Relaxed structures: Sc3InGaN5

Biaxial strain was applied to Sc3InGaN5 in the (001) plane. Positive strain is tensile. Indices refer to the conventional cell of the ordered crystal (Cm). The atoms and the rest of the lattice relaxed, so that the only stress is the imposed one.

Sc3InGaN5 (Cm), -2.4% biaxial strain in the (001) plane, relaxed in PBEsol (VASP):
{"group": "Cm", "cell": {"a": 10.229, "b": 3.085, "c": 7.747, "beta": 117.18}, "sites": [["Ga", "2a", 0.0103, 0, 0.0184], ["In", "2a", 0.2015, 0, 0.8006], ["N", "2a", 0.0908, 0.5, 0.9096], ["N", "2a", 0.2008, 0, 0.2973], ["N", "2a", 0.296, 0.5, 0.6866], ["N", "2a", 0.4072, 0, 0.0981], ["N", "2a", 0.4921, 0.5, 0.4881], ["Sc", "2a", 0.1003, 0.5, 0.3988], ["Sc", "2a", 0.3008, 0.5, 0.1983], ["Sc", "2a", 0.4003, 0, 0.6042]]}

Sc3InGaN5 (Cm), -1.2% biaxial strain in the (001) plane, relaxed in PBEsol (VASP):
{"group": "Cm", "cell": {"a": 10.355, "b": 3.123, "c": 7.71, "beta": 118.06}, "sites": [["Ga", "2a", 0.4939, 0.5, 0.9887], ["In", "2a", 0.2994, 0.5, 0.2007], ["N", "2a", 0.0062, 0, 0.5101], ["N", "2a", 0.0934, 0.5, 0.9008], ["N", "2a", 0.1994, 0, 0.3068], ["N", "2a", 0.2987, 0.5, 0.701], ["N", "2a", 0.4086, 0, 0.0901], ["Sc", "2a", 0.0998, 0.5, 0.3962], ["Sc", "2a", 0.2004, 0, 0.8025], ["Sc", "2a", 0.4002, 0, 0.603]]}

Sc3InGaN5 (Cm), +1.2% biaxial strain in the (001) plane, relaxed in PBEsol (VASP):
{"group": "Cm", "cell": {"a": 10.606, "b": 3.198, "c": 7.678, "beta": 119.67}, "sites": [["Ga", "2a", 0.0038, 0, 0.0047], ["In", "2a", 0.2007, 0, 0.7981], ["N", "2a", 0.0918, 0.5, 0.9098], ["N", "2a", 0.2001, 0, 0.2995], ["N", "2a", 0.306, 0.5, 0.7001], ["N", "2a", 0.4041, 0, 0.1009], ["N", "2a", 0.4955, 0.5, 0.4918], ["Sc", "2a", 0.0987, 0.5, 0.3942], ["Sc", "2a", 0.2988, 0.5, 0.1968], ["Sc", "2a", 0.4004, 0, 0.604]]}

Sc3InGaN5 (Cm), +2.4% biaxial strain in the (001) plane, relaxed in PBEsol (VASP):
{"group": "Cm", "cell": {"a": 10.732, "b": 3.236, "c": 7.679, "beta": 120.61}, "sites": [["Ga", "2a", 0.495, 0.5, 0.9975], ["In", "2a", 0.2984, 0.5, 0.2024], ["N", "2a", 0.0038, 0, 0.5069], ["N", "2a", 0.0983, 0.5, 0.8975], ["N", "2a", 0.1916, 0, 0.2973], ["N", "2a", 0.3017, 0.5, 0.701], ["N", "2a", 0.4085, 0, 0.09], ["Sc", "2a", 0.0996, 0.5, 0.396], ["Sc", "2a", 0.2011, 0, 0.8037], ["Sc", "2a", 0.4021, 0, 0.6076]]}

Sc3InGaN5 (Cm), +2.4% biaxial strain in the (001) plane, other dimensions held, relaxed in PBEsol (VASP):
{"group": "Cm", "cell": {"a": 10.732, "b": 3.236, "c": 7.732, "beta": 119.42}, "sites": [["Ga", "2a", 0.495, 0.5, 0.9949], ["In", "2a", 0.2985, 0.5, 0.2021], ["N", "2a", 0.0046, 0, 0.5081], ["N", "2a", 0.0962, 0.5, 0.8986], ["N", "2a", 0.1944, 0, 0.3007], ["N", "2a", 0.3, 0.5, 0.7004], ["N", "2a", 0.4081, 0, 0.0901], ["Sc", "2a", 0.0997, 0.5, 0.3954], ["Sc", "2a", 0.2011, 0, 0.8026], ["Sc", "2a", 0.4022, 0, 0.607]]}
